Relaxed structures from a DFT study of interstitial Ni in Si2ON2 (Cmc21)

They can include metastable forms and reference structures, such as a clean host or a free molecule. Learned potentials proposed many of the starting structures, and made any amorphous part.

A periodic cell (N64NiO32Si64, charge -1, atomic moments summing to 0.8 μB), relaxed in r2SCAN:
161
Lattice="-8.8846 0 9.712 8.8846 0 9.712 -8.8846 11.0019 0" pbc="T T T"
N -6.38 7.571 0.762
Si -2.85 1.953 2.435
Si -5.994 7.422 2.433
Si -7.311 10.178 2.43
O -4.427 7.084 2.682
O -8.885 9.846 2.673
N -1.942 0.683 3.183
N 1.942 0.683 3.183
N -2.465 3.439 3.194
N -6.935 6.184 3.182
N -6.377 8.935 3.179
Si -1.574 0.835 4.858
Si 1.574 0.835 4.857
Si -6.014 3.572 4.854
Si -2.859 3.59 4.856
Si -7.309 6.331 4.854
Si -1.533 6.319 4.858
Si -11.761 9.086 4.853
Si -6.008 9.086 4.852
O 0 1.134 5.11
O -4.445 3.884 5.093
O -8.884 6.653 5.095
O -4.436 9.407 5.097
N -6.387 2.062 5.608
N -2.491 2.074 5.621
N 2.492 2.074 5.621
N -6.943 4.816 5.603
N -6.382 7.575 5.602
N -2.503 7.561 5.605
N -10.837 10.323 5.613
N -6.933 10.323 5.614
N -1.999 4.847 5.65
Si -6.009 1.921 7.281
Si -2.864 1.925 7.288
Si 2.864 1.926 7.288
Si -7.305 4.674 7.28
Si -1.578 4.679 7.292
Si 1.576 4.679 7.292
Si -11.757 7.427 7.277
Si -6.011 7.427 7.276
Si -2.865 7.418 7.276
Si -10.46 10.175 7.286
Si -7.309 10.176 7.286
Si -1.574 10.171 7.282
O -4.437 1.592 7.528
O 4.438 1.595 7.53
O -8.884 4.337 7.524
O -0.001 4.355 7.531
O -4.441 7.103 7.525
O -8.884 9.851 7.522
N -6.938 0.681 8.036
N -1.94 0.683 8.046
N 1.94 0.682 8.046
N -6.376 3.431 8.029
N -10.823 6.191 8.013
N -6.946 6.192 8.012
N -11.388 8.935 8.039
N -6.38 8.935 8.039
N -2.495 8.93 8.039
N -2.495 3.429 8.053
N 2.493 3.429 8.053
N -1.945 6.187 8.056
N 1.945 6.188 8.055
Si -7.307 0.833 9.711
Si -1.574 0.823 9.72
Si 1.575 0.823 9.72
Si 7.306 0.833 9.711
Si -11.748 3.596 9.716
Si -6.021 3.596 9.716
Si -2.875 3.579 9.72
Si 2.875 3.58 9.719
Si -1.574 6.332 9.722
Si 1.573 6.332 9.721
Si -10.445 6.351 9.694
Si -7.323 6.351 9.693
Si -14.903 9.08 9.712
Si -11.76 9.072 9.717
Si -6.008 9.071 9.717
Si -2.866 9.079 9.712
O -8.885 1.171 9.941
O -8.884 6.811 9.866
O 0.001 1.147 9.967
O -4.444 3.917 9.967
O 4.445 3.919 9.963
O 0 6.656 9.976
O -13.332 9.413 9.954
O -4.437 9.413 9.954
N -10.78 4.822 10.421
N -6.988 4.822 10.417
N -6.376 2.07 10.459
N -2.505 2.064 10.471
N 2.508 2.064 10.47
N 6.375 2.07 10.459
N -1.942 4.819 10.473
N 1.942 4.819 10.473
N -11.4 7.559 10.462
N -6.369 7.559 10.461
N -2.505 7.571 10.475
N -15.835 10.32 10.464
N -10.83 10.313 10.469
N -6.939 10.313 10.469
N -1.934 10.319 10.465
Ni -8.883 4.183 10.581
Si -2.882 1.919 12.143
Si 2.882 1.919 12.143
Si -6.036 1.954 12.147
Si -1.574 4.673 12.144
Si 1.574 4.673 12.143
Si -11.722 7.376 12.147
Si -6.047 7.376 12.146
Si -2.891 7.421 12.145
Si -10.463 10.162 12.143
Si -7.307 10.162 12.143
Si -1.574 10.177 12.143
Si -10.148 4.591 12.306
Si -7.623 4.59 12.308
O -4.456 1.617 12.389
O 4.456 1.616 12.39
O 0 4.354 12.392
O -4.458 7.083 12.395
O -8.885 9.857 12.383
N -1.955 0.674 12.896
N 1.955 0.674 12.895
N -6.421 3.439 12.907
N -2.491 3.426 12.896
N 2.492 3.426 12.895
N -10.757 6.174 12.887
N -7.013 6.174 12.887
N -1.949 6.183 12.894
N -11.382 8.917 12.889
N -6.387 8.917 12.889
N -2.508 8.935 12.891
O -8.887 4.46 13.466
Si -1.576 0.819 14.567
Si 1.575 0.819 14.567
Si -6.025 3.59 14.568
Si -2.871 3.572 14.567
Si -7.351 6.319 14.57
Si -1.575 6.331 14.567
Si -11.749 9.062 14.562
Si -6.021 9.062 14.562
O 0 1.146 14.803
O -4.439 3.885 14.805
O -4.449 9.407 14.809
O -8.884 6.732 14.947
N -2.497 2.062 15.321
N -1.941 4.816 15.315
N -6.38 7.561 15.318
N -2.502 7.575 15.315
N -10.827 10.312 15.32
N -6.942 10.312 15.32
N -6.887 4.846 15.362
Si -2.874 1.921 16.995
Si -1.578 4.674 16.992
Si -6.019 7.419 16.988
Si -7.31 10.172 16.994
O -4.443 7.103 17.238
O -8.884 9.854 17.241
N -1.947 0.68 17.749
N -2.506 3.43 17.742
N -6.388 8.931 17.751

A periodic cell (N64NiO32Si64, charge +1, atomic moments summing to 1 μB), relaxed in r2SCAN:
161
Lattice="-8.8846 0 9.712 8.8846 0 9.712 -8.8846 11.0019 0" pbc="T T T"
N -6.388 7.575 0.757
Si -2.905 1.9 2.39
Si -6.01 7.425 2.427
Si -7.308 10.169 2.427
O -4.437 7.09 2.675
O -8.875 9.826 2.678
Ni -0.513 2.321 2.998
N -1.856 0.714 3.168
N 1.874 0.72 3.175
N -2.41 3.383 3.189
N -6.943 6.19 3.183
N -6.366 8.947 3.181
Si -1.577 0.81 4.901
Si 1.591 0.819 4.882
Si -6.013 3.579 4.851
Si -2.854 3.564 4.876
Si -7.31 6.331 4.857
Si -1.568 6.322 4.864
Si -11.762 9.068 4.858
Si -6.001 9.073 4.858
O 0.006 1.131 5.147
O -4.426 3.899 5.052
O -8.882 6.654 5.104
O -4.432 9.401 5.103
N -6.38 2.07 5.61
N -2.51 2.05 5.623
N 2.508 2.067 5.616
N -6.93 4.821 5.61
N -1.927 4.803 5.611
N -6.381 7.57 5.611
N -2.501 7.556 5.606
N -10.831 10.304 5.616
N -6.927 10.314 5.613
Si -6.02 1.923 7.285
Si -2.88 1.911 7.305
Si 2.875 1.921 7.296
Si -7.31 4.675 7.281
Si -1.567 4.664 7.295
Si 1.574 4.672 7.291
Si -11.759 7.415 7.28
Si -6.011 7.421 7.284
Si -2.87 7.414 7.283
Si -10.455 10.162 7.295
Si -7.307 10.17 7.29
Si -1.567 10.162 7.279
O -4.451 1.589 7.541
O 4.446 1.592 7.533
O -8.881 4.346 7.529
O 0.004 4.337 7.534
O -4.441 7.09 7.53
O -8.881 9.844 7.523
N -6.957 0.688 8.041
N -1.943 0.673 8.043
N 1.942 0.682 8.04
N -6.383 3.435 8.037
N -2.503 3.425 8.042
N 2.506 3.433 8.043
N -10.827 6.177 8.033
N -6.943 6.184 8.04
N -1.941 6.176 8.038
N 1.94 6.185 8.039
N -11.383 8.922 8.04
N -6.38 8.931 8.04
N -2.5 8.926 8.035
Si -7.316 0.833 9.713
Si -1.57 0.823 9.718
Si 1.571 0.828 9.714
Si 7.308 0.819 9.696
Si -6.009 3.579 9.705
Si -2.868 3.575 9.719
Si 2.865 3.584 9.718
Si -10.456 6.332 9.7
Si -7.311 6.335 9.709
Si -1.571 6.326 9.713
Si 1.569 6.333 9.713
Si -14.897 9.082 9.712
Si -11.756 9.079 9.711
Si -6.012 9.084 9.713
Si -2.873 9.073 9.705
O -8.894 1.169 9.986
O 0.001 1.154 9.962
O -4.442 3.901 9.964
O 4.44 3.915 9.966
O -8.886 6.641 9.967
O -0.002 6.659 9.959
O -13.326 9.407 9.963
O -4.44 9.41 9.96
N 6.344 2.049 10.438
N -6.393 2.075 10.472
N -2.506 2.06 10.468
N 2.506 2.067 10.469
N -10.825 4.807 10.455
N -6.936 4.821 10.467
N -1.94 4.816 10.467
N 1.938 4.823 10.468
N -11.386 7.562 10.461
N -6.387 7.573 10.466
N -2.501 7.569 10.465
N -15.825 10.327 10.471
N -10.824 10.312 10.467
N -6.94 10.321 10.47
N -1.938 10.317 10.466
Si -6.008 1.926 12.137
Si -2.871 1.914 12.143
Si 2.851 1.922 12.144
Si -10.461 4.699 12.113
Si -7.266 4.684 12.137
Si -1.575 4.672 12.141
Si 1.567 4.68 12.141
Si -11.755 7.426 12.133
Si -6.017 7.434 12.138
Si -2.876 7.42 12.136
Si -1.553 10.143 12.127
Si -10.454 10.169 12.14
Si -7.316 10.174 12.141
O -4.449 1.575 12.394
O 4.435 1.588 12.412
O -8.867 4.268 12.392
O -0.003 4.35 12.392
O -4.448 7.098 12.389
O -8.884 9.842 12.388
N -1.943 0.676 12.895
N 1.935 0.682 12.899
N -6.378 3.434 12.902
N -2.507 3.429 12.892
N 2.499 3.436 12.891
N -10.816 6.176 12.89
N -6.955 6.189 12.892
N -1.945 6.186 12.894
N -11.378 8.924 12.893
N -6.387 8.936 12.898
N -2.511 8.945 12.891
Si -1.569 0.821 14.567
Si 1.571 0.828 14.574
Si -6.004 3.581 14.582
Si -2.865 3.574 14.567
Si -7.31 6.33 14.576
Si -1.568 6.325 14.566
Si -11.747 9.072 14.566
Si -6.018 9.082 14.571
O 0 1.154 14.819
O -4.436 3.906 14.819
O -8.884 6.648 14.81
O -4.444 9.406 14.814
N -2.501 2.061 15.318
N -6.942 4.817 15.325
N -1.934 4.813 15.316
N -6.385 7.569 15.324
N -2.504 7.563 15.319
N -10.819 10.309 15.32
N -6.94 10.321 15.328
Si -2.868 1.916 16.988
Si -1.566 4.669 16.987
Si -6.015 7.424 16.999
Si -7.315 10.173 16.999
O -4.444 7.093 17.242
O -8.883 9.838 17.249
N -1.935 0.676 17.741
N -2.497 3.429 17.741
N -6.381 8.937 17.752
Si -2.885 3.575 19.401

A periodic cell (N32NiO16Si32, charge +1, atomic moments summing to 1 μB), relaxed in r2SCAN:
81
Lattice="8.8846 -5.5009 0 -8.8846 -5.5009 0 0 -5.5009 -9.712" pbc="T T T"
O 0.001 -15.351 -9.479
O 4.447 -12.615 -9.486
O 0.026 -9.81 -9.487
O -4.41 -12.524 -9.353
N -2.505 -14.436 -8.992
N 2.495 -14.435 -8.977
N -6.935 -11.681 -8.968
N -1.867 -11.69 -9.014
N 1.949 -11.683 -8.972
N 6.938 -11.683 -8.987
N -2.485 -8.94 -8.997
N 2.533 -8.932 -8.976
Si -1.521 -11.817 -7.331
Si 1.594 -11.844 -7.3
Ni -4.136 -11.712 -7.312
Si -6.032 -9.094 -7.311
Si -2.847 -9.083 -7.33
Si 2.876 -9.097 -7.301
Si 6.001 -9.101 -7.325
Si -1.583 -6.332 -7.316
Si 1.55 -6.333 -7.3
O -4.438 -9.586 -7.119
O 0.021 -12.212 -7.025
O 4.443 -9.443 -7.044
O -0.015 -6.689 -7.05
N 2.554 -13.078 -6.55
N -2.611 -13.006 -6.604
N -1.904 -10.31 -6.56
N 6.961 -10.304 -6.564
N -2.548 -7.567 -6.569
N 2.543 -7.552 -6.56
N -6.956 -10.323 -6.543
N 1.934 -10.323 -6.547
Si -1.544 -10.169 -4.874
Si 1.587 -10.179 -4.867
Si -6 -7.43 -4.862
Si -2.87 -7.429 -4.877
Si 2.866 -7.419 -4.86
Si 6.012 -7.413 -4.86
Si -1.568 -4.674 -4.884
Si 1.566 -4.67 -4.862
O 0.019 -9.84 -4.612
O -4.433 -7.108 -4.603
O 4.443 -7.053 -4.63
O -0.003 -4.336 -4.622
N -1.913 -11.691 -4.138
N 1.959 -11.689 -4.119
N -6.381 -8.938 -4.113
N -2.49 -8.941 -4.132
N 2.519 -8.935 -4.125
N 6.379 -8.931 -4.145
N -1.936 -6.187 -4.14
N 1.933 -6.186 -4.12
Si -2.865 -9.09 -2.457
Si -1.57 -6.329 -2.463
Si 7.342 -6.335 -2.455
Si -2.864 -3.575 -2.46
Si 2.88 -9.079 -2.445
Si -7.287 -6.335 -2.443
Si 1.568 -6.333 -2.442
Si 2.887 -3.589 -2.441
O 0.026 -12.175 -2.199
O -4.429 -9.435 -2.204
O 4.453 -9.404 -2.202
O -0.004 -6.666 -2.2
N -1.919 -10.32 -1.709
N 1.954 -10.322 -1.692
N -6.33 -7.562 -1.682
N -2.523 -7.562 -1.709
N 2.499 -7.571 -1.692
N 6.397 -7.567 -1.708
N -1.924 -4.811 -1.717
N 1.95 -4.822 -1.691
Si -1.533 -4.657 -0.052
Si -2.833 -7.419 -0.033
Si 2.873 -7.423 -0.021
Si -7.315 -4.67 -0.025
Si 1.592 -4.668 -0.019
Si 7.319 -4.678 -0.034
Si -2.867 -1.922 -0.037
Si 2.887 -1.915 -0.005

A periodic cell (N32NiO16Si32, charge +1, atomic moments summing to 1 μB), relaxed in r2SCAN:
81
Lattice="8.8846 -5.5009 0 -8.8846 -5.5009 0 0 -5.5009 -9.712" pbc="T T T"
Si 7.329 -10.178 -9.709
Si -2.86 -7.404 -9.709
O 0.018 -15.377 -9.458
O -4.467 -12.664 -9.492
O 4.451 -12.62 -9.457
O -0.013 -9.969 -9.44
N 2.505 -14.452 -8.956
N 1.97 -11.713 -8.952
N -2.458 -14.426 -8.938
N -6.873 -11.681 -8.93
N 6.932 -11.666 -8.946
N -2.148 -11.616 -8.893
N 2.452 -8.96 -8.949
N -2.442 -8.891 -8.937
Ni -4.274 -11.095 -8.35
Si 1.573 -11.848 -7.29
Si -6.042 -9.08 -7.281
Si 2.858 -9.105 -7.278
Si 6.018 -9.081 -7.268
Si -2.81 -9.047 -7.269
Si -1.578 -6.315 -7.277
Si 1.571 -6.349 -7.264
Si -1.591 -11.826 -7.25
O -0.014 -12.181 -7.117
O -4.42 -9.496 -7.143
O 4.44 -9.414 -7.073
O -0.005 -6.667 -7.055
N -2.51 -13.069 -6.505
N 2.51 -13.084 -6.519
N -6.927 -10.338 -6.52
N -1.916 -10.301 -6.507
N 1.934 -10.344 -6.522
N 6.947 -10.312 -6.514
N 2.501 -7.59 -6.521
N -2.521 -7.545 -6.509
Si -1.56 -10.164 -4.828
Si 1.574 -10.19 -4.847
Si -6.015 -7.438 -4.838
Si -2.875 -7.412 -4.829
Si 2.873 -7.443 -4.844
Si 6.011 -7.421 -4.83
Si -1.567 -4.663 -4.842
Si 1.574 -4.691 -4.843
O 0.01 -9.845 -4.577
O -4.448 -7.098 -4.587
O 4.439 -7.092 -4.592
O 0.007 -4.345 -4.6
N -1.942 -11.677 -4.091
N 1.926 -11.708 -4.1
N -6.369 -8.96 -4.099
N 2.52 -8.96 -4.101
N -2.5 -8.928 -4.09
N 6.387 -8.932 -4.085
N -1.941 -6.174 -4.089
N 1.931 -6.208 -4.1
Si -2.869 -9.086 -2.422
Si 2.88 -9.102 -2.427
Si 1.573 -6.357 -2.426
Si -7.327 -6.345 -2.431
Si -1.562 -6.326 -2.424
Si 7.309 -6.33 -2.419
Si -2.872 -3.577 -2.416
Si 2.868 -3.607 -2.426
O -0.008 -12.16 -2.159
O -4.441 -9.395 -2.154
O 4.448 -9.422 -2.156
O 0 -6.668 -2.16
N -1.941 -10.319 -1.664
N 1.956 -10.346 -1.671
N -6.422 -7.601 -1.676
N -2.484 -7.572 -1.667
N 2.501 -7.595 -1.672
N 6.382 -7.567 -1.666
N -1.944 -4.821 -1.663
N 1.947 -4.847 -1.67
Si -2.856 -7.47 -0.016
Si 2.885 -7.442 -0.005
Si -7.3 -4.685 -0.007
Si -1.592 -4.658 0.001
Si 1.566 -4.724 0
Si 2.806 -1.982 -0.017

A periodic cell (N32NiO16Si32, charge +1, atomic moments summing to 1 μB), relaxed in r2SCAN:
81
Lattice="8.8846 -5.5009 0 -8.8846 -5.5009 0 0 -5.5009 -9.712" pbc="T T T"
Ni 4.44 -9.666 -9.628
O 4.441 -12.563 -9.468
O -4.444 -12.47 -9.455
O -0.007 -15.316 -9.449
O 0.003 -9.815 -9.449
N -2.582 -14.476 -9.002
N 2.508 -14.444 -8.962
N -6.977 -11.699 -8.965
N -1.912 -11.699 -8.965
N 1.927 -11.697 -8.961
N 6.953 -11.696 -8.961
N 2.577 -8.974 -9.002
N -2.513 -8.944 -8.962
Si -1.571 -11.832 -7.283
Si 1.562 -11.849 -7.283
Si -6.013 -9.087 -7.286
Si -2.878 -9.087 -7.286
Si 2.849 -9.094 -7.268
Si 6.03 -9.094 -7.268
Si -1.568 -6.348 -7.282
Si 1.565 -6.331 -7.283
O 4.439 -9.456 -7.123
O -0.007 -12.173 -7.026
O -4.446 -9.414 -7.033
O 0.001 -6.672 -7.025
N -2.506 -13.083 -6.545
N 2.499 -13.078 -6.529
N -6.938 -10.328 -6.532
N -1.952 -10.328 -6.532
N 1.924 -10.328 -6.535
N 6.955 -10.327 -6.535
N -2.505 -7.577 -6.529
N 2.501 -7.582 -6.545
Si -1.591 -10.182 -4.858
Si 1.548 -10.181 -4.854
Si -6.011 -7.423 -4.857
Si -2.878 -7.424 -4.857
Si 2.867 -7.437 -4.86
Si 6.014 -7.437 -4.86
Si -1.553 -4.679 -4.854
Si 1.586 -4.681 -4.858
O -0.021 -9.843 -4.606
O -4.444 -7.077 -4.605
O 4.44 -7.117 -4.629
O 0.017 -4.342 -4.606
N -1.949 -11.696 -4.109
N 1.927 -11.695 -4.11
N -6.345 -8.951 -4.099
N -2.545 -8.951 -4.099
N 2.49 -8.946 -4.11
N 6.39 -8.946 -4.109
N -1.932 -6.193 -4.11
N 1.944 -6.196 -4.109
Si -2.857 -9.086 -2.423
Si 2.869 -9.094 -2.435
Si 1.566 -6.355 -2.441
Si 7.313 -6.354 -2.44
Si -7.323 -6.332 -2.437
Si -1.567 -6.332 -2.437
Si -2.874 -3.593 -2.436
Si 2.851 -3.585 -2.423
O -0.003 -12.18 -2.179
O 4.44 -9.426 -2.191
O -0.003 -6.679 -2.179
O 4.439 -3.948 -2.034
N -1.927 -10.332 -1.688
N 1.932 -10.328 -1.674
N -6.378 -7.567 -1.682
N -2.512 -7.568 -1.682
N 2.503 -7.581 -1.678
N 6.377 -7.581 -1.678
N -1.937 -4.826 -1.674
N 1.921 -4.832 -1.688
Si -2.885 -7.383 -0.017
Si 2.868 -7.433 -0.006
Si -7.32 -4.67 -0.001
Si -1.568 -4.67 -0.001
Si 1.548 -4.7 -0.018
Si 7.333 -4.699 -0.018
Si -2.872 -1.932 -0.006
Si 2.881 -1.882 -0.017

A periodic cell (N32NiO16Si32, charge +2, net moment 2 μB), relaxed in HSE06:
81
Lattice="8.8846 -5.5009 0 -8.8846 -5.5009 0 0 -5.5009 -9.712" pbc="T T T"
Ni 0.01 -12.784 -9.612
O 0.011 -15.171 -9.531
O 0.01 -9.816 -9.491
O -4.438 -12.552 -9.447
O 4.459 -12.55 -9.45
N -2.485 -14.437 -8.96
N 2.506 -14.436 -8.961
N -1.769 -11.773 -9.035
N 1.789 -11.772 -9.034
N -6.974 -11.69 -8.969
N 6.994 -11.69 -8.97
N -2.512 -8.954 -8.968
N 2.53 -8.954 -8.969
Si -1.574 -11.86 -7.266
Si 1.594 -11.861 -7.264
Si -5.989 -9.105 -7.278
Si -2.855 -9.088 -7.284
Si 2.875 -9.087 -7.285
Si 6.008 -9.106 -7.277
Si -1.553 -6.338 -7.281
Si 1.573 -6.338 -7.28
O 0.01 -12.283 -7.157
O 4.44 -9.434 -7.051
O -4.421 -9.433 -7.049
O 0.01 -6.658 -7.026
N -1.912 -10.345 -6.559
N 1.932 -10.344 -6.56
N -2.522 -13.079 -6.544
N 2.543 -13.079 -6.543
N -6.93 -10.331 -6.529
N 6.95 -10.332 -6.528
N -2.478 -7.584 -6.538
N 2.498 -7.584 -6.537
Si -1.56 -10.195 -4.866
Si 1.58 -10.195 -4.867
Si -5.969 -7.43 -4.857
Si -2.836 -7.436 -4.862
Si 2.856 -7.434 -4.861
Si 5.989 -7.432 -4.858
Si -1.554 -4.672 -4.855
Si 1.573 -4.672 -4.856
O 0.01 -9.881 -4.631
O -4.402 -7.095 -4.607
O 4.422 -7.095 -4.607
O 0.01 -4.324 -4.607
N -1.946 -11.702 -4.119
N 1.966 -11.701 -4.118
N -2.479 -8.951 -4.115
N -6.354 -8.947 -4.117
N 2.498 -8.95 -4.116
N 6.373 -8.947 -4.115
N -1.872 -6.209 -4.096
N 1.891 -6.209 -4.094
Si -2.859 -9.119 -2.452
Si 2.878 -9.117 -2.453
Si -7.306 -6.357 -2.448
Si 7.326 -6.357 -2.45
Si -1.583 -6.336 -2.421
Si 1.601 -6.337 -2.42
Si -2.878 -3.582 -2.445
Si 2.898 -3.581 -2.447
O 0.01 -12.179 -2.2
O -4.425 -9.416 -2.176
O 4.443 -9.413 -2.175
O 0.009 -6.696 -1.946
N -1.927 -10.346 -1.686
N 1.948 -10.345 -1.687
N -6.371 -7.584 -1.675
N -2.475 -7.606 -1.674
N 2.493 -7.606 -1.672
N 6.393 -7.585 -1.676
N -1.945 -4.827 -1.686
N 1.964 -4.827 -1.687
Si -2.91 -7.456 -0.025
Si 2.929 -7.454 -0.024
Si -7.294 -4.684 -0.023
Si 7.315 -4.683 -0.022
Si -1.558 -4.636 -0.032
Si 1.577 -4.637 -0.033
Si -2.849 -1.919 -0.007
Si 2.869 -1.918 -0.006

A periodic cell (N32NiO16Si32, charge +1, net moment 1 μB), relaxed in HSE06:
81
Lattice="8.8846 -5.5009 0 -8.8846 -5.5009 0 0 -5.5009 -9.712" pbc="T T T"
Ni 0.002 -12.487 -9.634
O 0.003 -15.316 -9.482
O -4.439 -12.576 -9.457
O 4.444 -12.576 -9.456
O 0.003 -9.769 -9.47
N -2.5 -14.443 -8.959
N 2.505 -14.443 -8.958
N -6.945 -11.691 -8.958
N -1.869 -11.722 -8.999
N 1.874 -11.723 -9
N 6.95 -11.69 -8.958
N -2.518 -8.943 -8.96
N 2.523 -8.943 -8.96
Si -1.586 -11.841 -7.269
Si 1.591 -11.841 -7.269
Si -6.006 -9.094 -7.281
Si -2.87 -9.079 -7.28
Si 2.875 -9.08 -7.28
Si 6.01 -9.094 -7.281
Si -1.566 -6.333 -7.282
Si 1.571 -6.333 -7.283
O 0.002 -12.196 -7.121
O -4.437 -9.41 -7.035
O 4.441 -9.41 -7.035
O 0.002 -6.651 -7.038
N -2.505 -13.078 -6.533
N 2.509 -13.078 -6.533
N -6.934 -10.329 -6.526
N -1.944 -10.334 -6.54
N 1.948 -10.334 -6.54
N 6.938 -10.328 -6.526
N -2.484 -7.579 -6.528
N 2.488 -7.579 -6.528
Si -1.571 -10.187 -4.859
Si 1.577 -10.186 -4.859
Si -5.994 -7.429 -4.855
Si -2.853 -7.43 -4.856
Si 2.858 -7.431 -4.856
Si 5.999 -7.429 -4.855
Si -1.564 -4.672 -4.856
Si 1.57 -4.672 -4.856
O 0.003 -9.875 -4.634
O -4.423 -7.101 -4.615
O 4.429 -7.101 -4.614
O 0.003 -4.335 -4.613
N -1.954 -11.692 -4.105
N 1.959 -11.692 -4.105
N -6.377 -8.938 -4.105
N -2.485 -8.942 -4.105
N 2.491 -8.941 -4.105
N 6.383 -8.938 -4.105
N -1.91 -6.194 -4.098
N 1.915 -6.195 -4.098
Si -2.871 -9.101 -2.44
Si 2.876 -9.101 -2.44
Si -7.311 -6.341 -2.434
Si -1.586 -6.335 -2.425
Si 1.591 -6.335 -2.425
Si 7.315 -6.341 -2.434
Si -2.874 -3.581 -2.436
Si 2.878 -3.581 -2.435
O 0.002 -12.163 -2.198
O -4.44 -9.417 -2.186
O 4.445 -9.418 -2.186
O 0.002 -6.687 -2.057
N -1.943 -10.332 -1.676
N 1.948 -10.332 -1.676
N -6.385 -7.58 -1.672
N -2.507 -7.584 -1.681
N 2.512 -7.583 -1.682
N 6.388 -7.58 -1.672
N -1.941 -4.823 -1.677
N 1.946 -4.824 -1.677
Si -2.892 -7.449 -0.015
Si 2.898 -7.449 -0.015
Si -7.308 -4.684 -0.007
Si 7.313 -4.684 -0.007
Si -1.565 -4.639 -0.015
Si 1.57 -4.639 -0.015
Si -2.868 -1.92 -0.002
Si 2.873 -1.921 -0.002

A periodic cell (N32NiO16Si32), relaxed in HSE06:
81
Lattice="8.8846 -5.5009 0 -8.8846 -5.5009 0 0 -5.5009 -9.712" pbc="T T T"
Si 2.872 -12.921 -9.704
Si -7.336 -10.164 -9.7
Si -1.549 -10.174 -9.694
Si 7.295 -10.173 -9.702
Si -2.861 -7.428 -9.7
O 4.449 -12.607 -9.458
O -4.438 -12.177 -9.527
O -0.027 -15.311 -9.447
O 0.025 -9.823 -9.448
Ni 4.417 -9.307 -9.341
N -6.979 -11.689 -8.961
N -1.9 -11.7 -8.955
N 2.573 -8.928 -8.954
N -2.602 -14.447 -8.943
N 2.484 -14.426 -8.949
N 1.952 -11.674 -8.95
N 6.947 -11.682 -8.944
N -2.481 -8.933 -8.943
Si -1.558 -11.827 -7.278
Si 1.581 -11.814 -7.274
Si -6.015 -9.071 -7.279
Si -2.867 -9.077 -7.273
Si -1.56 -6.326 -7.269
Si 1.575 -6.327 -7.282
Si 2.943 -9.074 -7.232
Si 5.977 -9.081 -7.211
O 0.013 -12.136 -7.02
O -4.442 -9.388 -7.038
O 0.007 -6.662 -7.019
O 4.459 -9.414 -6.679
N -2.483 -13.062 -6.517
N 2.503 -13.06 -6.523
N -6.939 -10.315 -6.527
N -1.948 -10.322 -6.519
N 1.951 -10.302 -6.531
N 6.968 -10.311 -6.523
N -2.491 -7.566 -6.519
N 2.524 -7.551 -6.528
Si 1.58 -10.161 -4.856
Si 1.579 -4.665 -4.854
Si -1.565 -10.166 -4.85
Si -6.011 -7.411 -4.85
Si -2.863 -7.417 -4.846
Si 2.887 -7.41 -4.848
Si 6.025 -7.414 -4.841
Si -1.562 -4.668 -4.843
O 0.007 -9.845 -4.618
O -4.436 -7.106 -4.604
O 4.456 -7.087 -4.591
O 0.009 -4.354 -4.597
N -1.937 -11.673 -4.088
N 1.956 -11.665 -4.093
N -6.397 -8.917 -4.096
N -2.478 -8.921 -4.087
N 2.492 -8.915 -4.093
N 6.409 -8.922 -4.085
N -1.948 -6.172 -4.087
N 1.959 -6.17 -4.095
Si -2.865 -9.074 -2.42
Si 2.871 -9.07 -2.422
Si -7.304 -6.316 -2.422
Si -1.571 -6.327 -2.416
Si 1.575 -6.324 -2.426
Si 7.321 -6.328 -2.418
Si -2.862 -3.578 -2.416
Si 2.869 -3.565 -2.426
O 0.009 -12.144 -2.177
O -4.441 -9.434 -2.233
O 4.446 -9.391 -2.187
O 0.003 -6.651 -2.184
N -1.946 -10.32 -1.661
N 1.937 -10.306 -1.661
N -6.366 -7.553 -1.672
N -2.506 -7.566 -1.66
N 2.502 -7.561 -1.663
N 6.401 -7.571 -1.659
N -1.936 -4.819 -1.653
N 1.94 -4.809 -1.674
Si -2.948 -7.357 -0.003
Si 1.588 -4.667 0.001
Si 2.951 -1.848 -0.012
